Relaxed structures: TaSiCSn

The amount of Al in TaSiCSn was varied, by putting it in place of one Ta atom in cells of 32 and 16 atoms. In each cell the atoms and the lattice relaxed.

Al substituting for Ta in TaSiCSn (Pmm2), 12.5% Al, relaxed in PBEsol (GPAW):
{"group": "Fmm2", "cell": {"a": 11.936, "b": 12.502, "c": 14.391}, "sites": [["Al", "4a", 0, 0, 0.4787], ["C", "16e", 0.1243, 0.127, 0.2666], ["C", "16e", 0.1252, 0.1225, 0.7608], ["Si", "8c", 0, 0.1143, 0.8355], ["Si", "8c", 0, 0.1528, 0.3387], ["Si", "16e", 0.2485, 0.1191, 0.8385], ["Sn", "8d", 0.1211, 0, 0.1657], ["Sn", "8d", 0.1295, 0, 0.6545], ["Sn", "16e", 0.1255, 0.2498, 0.6602], ["Ta", "4a", 0, 0, 0.9914], ["Ta", "8b", 0.25, 0.25, 0.4889], ["Ta", "8c", 0, 0.2341, 0.9885], ["Ta", "8d", 0.2398, 0, 0.9909]]}

Al substituting for Ta in TaSiCSn (Pmm2), 25% Al, relaxed in PBEsol (GPAW):
{"group": "Fmm2", "cell": {"a": 6.313, "b": 11.948, "c": 14.326}, "sites": [["Al", "4a", 0, 0, 0.8607], ["C", "16e", 0.2472, 0.1251, 0.6386], ["Si", "8b", 0.25, 0.25, 0.2149], ["Si", "8d", 0.2156, 0, 0.2102], ["Sn", "8c", 0, 0.1219, 0.5348], ["Sn", "8c", 0, 0.1292, 0.0364], ["Ta", "4a", 0, 0, 0.3604], ["Ta", "8c", 0, 0.247, 0.8659]]}
